Relaxed structures: Ca3AsCl3

In Ca3AsCl3, every As atom was replaced by P or Bi. Each began in the structure of Ca3AsCl3, and the atoms and the lattice relaxed within its symmetry.

Ca3AsCl3 (Pm-3m), relaxed in AM05 (SIESTA):
{"group": "Pm-3m", "cell": {"a": 5.71}, "sites": [["As", "1a", 0, 0, 0], ["Ca", "3d", 0, 0, 0.5], ["Cl", "3c", 0, 0.5, 0.5]]}

Ca3PCl3 (Pm-3m), relaxed in AM05 (SIESTA):
{"group": "Pm-3m", "cell": {"a": 5.643}, "sites": [["Ca", "3d", 0, 0, 0.5], ["Cl", "3c", 0, 0.5, 0.5], ["P", "1a", 0, 0, 0]]}

Ca3BiCl3 (Pm-3m), unstable to distortion according to a learned potential, relaxed in r2SCAN (VASP):
{"group": "Pm-3m", "cell": {"a": 6.004}, "sites": [["Bi", "1a", 0, 0, 0], ["Ca", "3d", 0, 0, 0.5], ["Cl", "3c", 0, 0.5, 0.5]]}

Ca3BiCl3 (Pm-3m), unstable to distortion according to a learned potential, relaxed in AM05 (SIESTA):
{"group": "Pm-3m", "cell": {"a": 5.961}, "sites": [["Bi", "1a", 0, 0, 0], ["Ca", "3d", 0, 0, 0.5], ["Cl", "3c", 0, 0.5, 0.5]]}

Ca3PCl3 (Pm-3m), held on the lattice of Ca3AsCl3, relaxed in PBEsol (ABINIT):
{"group": "Pm-3m", "cell": {"a": 5.687}, "sites": [["Ca", "3d", 0, 0, 0.5], ["Cl", "3c", 0, 0.5, 0.5], ["P", "1a", 0, 0, 0]]}

Ca3PCl3 (Pm-3m), held on the lattice of Ca3AsCl3, relaxed in r2SCAN (VASP):
{"group": "Pm-3m", "cell": {"a": 5.75}, "sites": [["Ca", "3d", 0, 0, 0.5], ["Cl", "3c", 0, 0.5, 0.5], ["P", "1a", 0, 0, 0]]}

Ca3PCl3 (Pm-3m), held on the lattice of Ca3AsCl3, relaxed in AM05 (SIESTA):
{"group": "Pm-3m", "cell": {"a": 5.71}, "sites": [["Ca", "3d", 0, 0, 0.5], ["Cl", "3c", 0, 0.5, 0.5], ["P", "1a", 0, 0, 0]]}
